Relaxed structures: LiNbO2

The amount of Mn in LiNbO2 was varied, by putting it in place of one Li atom in cells of 72, 32 and 16 atoms. In each cell the atoms and the lattice relaxed.

LiNbO2 (P63/mmc), relaxed in r2SCANh:
{"group": "P6_3/mmc", "cell": {"a": 2.895, "c": 10.407}, "sites": [["Li", "2a", 0, 0, 0], ["Nb", "2c", "1/3", "2/3", 0.25], ["O", "4f", "1/3", "2/3", 0.6234]]}

Mn substituting for Li in LiNbO2 (P63/mmc), 5.56% Mn, spin-polarized, relaxed in r2SCAN:
{"group": "P-3m1", "cell": {"a": 8.717, "c": 10.505}, "sites": [["Li", "1b", 0, 0, 0.5], ["Li", "2d", "1/3", "2/3", 0], ["Li", "2d", "1/3", "2/3", 0.5], ["Li", "6g", 0, 0.3419, 0], ["Li", "6h", 0, 0.3335, 0.5], ["Mn", "1a", 0, 0, 0], ["Nb", "6i", 0.1113, 0.5557, 0.2509], ["Nb", "6i", 0.1116, 0.2232, 0.252], ["Nb", "6i", 0.2225, 0.4449, 0.7489], ["O", "6i", 0.1113, 0.2225, 0.622], ["O", "6i", 0.1113, 0.5556, 0.6226], ["O", "6i", 0.1113, 0.5557, 0.8763], ["O", "6i", 0.1125, 0.2249, 0.8768], ["O", "6i", 0.222, 0.444, 0.1239], ["O", "6i", 0.2224, 0.4448, 0.3778]]}

Mn substituting for Li in LiNbO2 (P63/mmc), 5.56% Mn, spin-polarized, relaxed in PBEsol:
{"group": "P-3m1", "cell": {"a": 8.686, "c": 10.441}, "sites": [["Li", "1b", 0, 0, 0.5], ["Li", "2d", "1/3", "2/3", 0.4998], ["Li", "2d", "1/3", "2/3", 0.9997], ["Li", "6g", 0, 0.3398, 0], ["Li", "6h", 0, 0.3331, 0.5], ["Mn", "1a", 0, 0, 0], ["Nb", "6i", 0.1111, 0.2223, 0.2505], ["Nb", "6i", 0.1111, 0.5556, 0.2507], ["Nb", "6i", 0.2224, 0.4448, 0.7487], ["O", "6i", 0.1108, 0.2217, 0.6227], ["O", "6i", 0.111, 0.5555, 0.6226], ["O", "6i", 0.1116, 0.5558, 0.8757], ["O", "6i", 0.1139, 0.2278, 0.8768], ["O", "6i", 0.2221, 0.4442, 0.1239], ["O", "6i", 0.2222, 0.4444, 0.3768]]}

Mn substituting for Li in LiNbO2 (P63/mmc), 5.56% Mn, spin-polarized, relaxed in r2SCAN+rVV10:
{"group": "P-3m1", "cell": {"a": 8.698, "c": 10.452}, "sites": [["Li", "1b", 0, 0, 0.5], ["Li", "2d", "1/3", "2/3", 0], ["Li", "2d", "1/3", "2/3", 0.4999], ["Li", "6g", 0, 0.3418, 0], ["Li", "6h", 0, 0.3336, 0.5], ["Mn", "1a", 0, 0, 0], ["Nb", "6i", 0.1113, 0.5557, 0.251], ["Nb", "6i", 0.1116, 0.2232, 0.252], ["Nb", "6i", 0.2225, 0.445, 0.7488], ["O", "6i", 0.1112, 0.5556, 0.6218], ["O", "6i", 0.1112, 0.2225, 0.6213], ["O", "6i", 0.1114, 0.5557, 0.8768], ["O", "6i", 0.1127, 0.2254, 0.8774], ["O", "6i", 0.222, 0.444, 0.1232], ["O", "6i", 0.2224, 0.4448, 0.3784]]}

Mn substituting for Li in LiNbO2 (P63/mmc), 12.5% Mn, spin-polarized, relaxed in r2SCAN:
{"group": "P-3m1", "cell": {"a": 5.818, "c": 10.58}, "sites": [["Li", "1b", 0, 0, 0.5], ["Li", "3e", 0, 0.5, 0], ["Li", "3f", 0, 0.5, 0.5], ["Mn", "1a", 0, 0, 0], ["Nb", "2d", "1/3", "2/3", 0.7474], ["Nb", "6i", 0.1673, 0.3346, 0.2528], ["O", "2d", "1/3", "2/3", 0.1248], ["O", "2d", "1/3", "2/3", 0.379], ["O", "6i", 0.1667, 0.3334, 0.6215], ["O", "6i", 0.1687, 0.3375, 0.8767]]}

Mn substituting for Li in LiNbO2 (P63/mmc), 12.5% Mn, spin-polarized, relaxed in PBEsol:
{"group": "P-3m1", "cell": {"a": 5.797, "c": 10.502}, "sites": [["Li", "1b", 0, 0, 0.5], ["Li", "3e", 0, 0.5, 0], ["Li", "3f", 0, 0.5, 0.5], ["Mn", "1a", 0, 0, 0], ["Nb", "2d", "1/3", "2/3", 0.7474], ["Nb", "6i", 0.1669, 0.3338, 0.2518], ["O", "2d", "1/3", "2/3", 0.1246], ["O", "2d", "1/3", "2/3", 0.3778], ["O", "6i", 0.1664, 0.3328, 0.622], ["O", "6i", 0.17, 0.34, 0.8759]]}

Mn substituting for Li in LiNbO2 (P63/mmc), 12.5% Mn, spin-polarized, relaxed in r2SCAN+rVV10:
{"group": "P-3m1", "cell": {"a": 5.805, "c": 10.528}, "sites": [["Li", "1b", 0, 0, 0.5], ["Li", "3e", 0, 0.5, 0], ["Li", "3f", 0, 0.5, 0.5], ["Mn", "1a", 0, 0, 0], ["Nb", "2d", "1/3", "2/3", 0.7472], ["Nb", "6i", 0.1673, 0.3346, 0.2529], ["O", "2d", "1/3", "2/3", 0.1242], ["O", "2d", "1/3", "2/3", 0.3798], ["O", "6i", 0.1667, 0.3334, 0.6208], ["O", "6i", 0.169, 0.338, 0.8771]]}

Mn substituting for Li in LiNbO2 (P63/mmc), 12.5% Mn, spin-polarized, relaxed in r2SCANh:
{"group": "P-3m1", "cell": {"a": 5.8, "c": 10.564}, "sites": [["Li", "1b", 0, 0, 0.5], ["Li", "3e", 0, 0.5, 0], ["Li", "3f", 0, 0.5, 0.5], ["Mn", "1a", 0, 0, 0], ["Nb", "2d", "1/3", "2/3", 0.7473], ["Nb", "6i", 0.1674, 0.3348, 0.2531], ["O", "2d", "1/3", "2/3", 0.1252], ["O", "2d", "1/3", "2/3", 0.3791], ["O", "6i", 0.1668, 0.3336, 0.6216], ["O", "6i", 0.1685, 0.3371, 0.8763]]}

Mn substituting for Li in LiNbO2 (P63/mmc), 12.5% Mn, spin-polarized, relaxed in HSE06:
{"group": "P-3m1", "cell": {"a": 5.791, "c": 10.574}, "sites": [["Li", "1b", 0, 0, 0.5], ["Li", "3e", 0, 0.5, 0], ["Li", "3f", 0, 0.5, 0.5], ["Mn", "1a", 0, 0, 0], ["Nb", "2d", "1/3", "2/3", 0.7473], ["Nb", "6i", 0.1674, 0.3347, 0.2531], ["O", "2d", "1/3", "2/3", 0.1259], ["O", "2d", "1/3", "2/3", 0.3783], ["O", "6i", 0.1668, 0.3336, 0.6223], ["O", "6i", 0.1686, 0.3371, 0.8756]]}

Mn substituting for Li in LiNbO2 (P63/mmc), 25% Mn, spin-polarized, relaxed in r2SCAN:
16
Lattice="2.913 -0.0009 0.0965 -1.4573 2.5242 0 0.724 0.418 22.1558" pbc="T T T"
Mn 2.136 1.337 0.102
O 2.072 1.3 2.053
Nb 0.572 2.117 3.304
O 1.985 1.25 4.656
Li 0.486 0.385 5.876
O 0.443 2.043 7.192
Nb 1.856 1.176 8.544
O 0.356 1.992 9.831
Li 3.227 0.284 11.18
O 1.727 1.101 12.432
Nb 0.227 1.918 13.719
O 1.64 1.051 15.071
Li 1.597 2.709 16.387
O 0.098 1.843 17.607
Nb 1.511 0.976 18.959
O 0.012 1.794 20.21

Mn substituting for Li in LiNbO2 (P63/mmc), 25% Mn, spin-polarized, relaxed in PBEsol:
16
Lattice="2.8984 -0.0009 0.096 -1.45 2.5115 0 0.7207 0.4161 22.0187" pbc="T T T"
Mn 2.125 1.331 0.101
O 2.062 1.294 2.022
Nb 0.57 2.107 3.265
O 1.976 1.244 4.611
Li 0.485 0.383 5.827
O 0.442 2.033 7.14
Nb 1.848 1.17 8.485
O 0.355 1.983 9.766
Li 3.211 0.283 11.111
O 1.719 1.096 12.36
Nb 0.226 1.908 13.64
O 1.632 1.046 14.985
Li 1.589 2.695 16.298
O 0.097 1.834 17.515
Nb 1.503 0.971 18.861
O 0.011 1.784 20.104

Mn substituting for Li in LiNbO2 (P63/mmc), 25% Mn, spin-polarized, relaxed in r2SCAN+rVV10:
16
Lattice="2.9062 -0.0009 0.0963 -1.4539 2.5182 0 0.7238 0.4179 22.0592" pbc="T T T"
Mn 2.131 1.334 0.102
O 2.067 1.297 2.047
Nb 0.571 2.112 3.297
O 1.98 1.247 4.65
Li 0.486 0.384 5.855
O 0.443 2.038 7.158
Nb 1.853 1.173 8.509
O 0.355 1.988 9.797
Li 3.22 0.284 11.131
O 1.725 1.099 12.37
Nb 0.227 1.914 13.657
O 1.637 1.049 15.009
Li 1.594 2.703 16.311
O 0.1 1.84 17.517
Nb 1.509 0.975 18.869
O 0.013 1.79 20.12

Mn substituting for Li in LiNbO2 (P63/mmc), 25% Mn, spin-polarized, relaxed in r2SCANh:
16
Lattice="2.9064 -0.0009 0.0963 -1.454 2.5184 0 0.7224 0.4171 22.1053" pbc="T T T"
Mn 2.131 1.334 0.102
O 2.067 1.297 2.055
Nb 0.571 2.112 3.302
O 1.981 1.247 4.648
Li 0.485 0.384 5.866
O 0.442 2.038 7.181
Nb 1.852 1.173 8.526
O 0.355 1.988 9.807
Li 3.22 0.284 11.154
O 1.724 1.099 12.405
Nb 0.227 1.914 13.686
O 1.637 1.049 15.031
Li 1.593 2.703 16.347
O 0.098 1.839 17.565
Nb 1.508 0.974 18.911
O 0.012 1.79 20.157

Mn substituting for Li in LiNbO2 (P63/mmc), 25% Mn, spin-polarized, relaxed in HSE06:
16
Lattice="2.9038 -0.0009 0.0962 -1.4527 2.5162 0 0.721 0.4162 22.1093" pbc="T T T"
Mn 2.129 1.333 0.102
O 2.065 1.296 2.059
Nb 0.57 2.11 3.298
O 1.979 1.246 4.637
Li 0.485 0.383 5.864
O 0.441 2.036 7.189
Nb 1.85 1.172 8.526
O 0.355 1.986 9.8
Li 3.216 0.283 11.156
O 1.721 1.097 12.416
Nb 0.226 1.911 13.69
O 1.635 1.047 15.028
Li 1.591 2.7 16.353
O 0.097 1.837 17.579
Nb 1.506 0.973 18.919
O 0.011 1.788 20.158
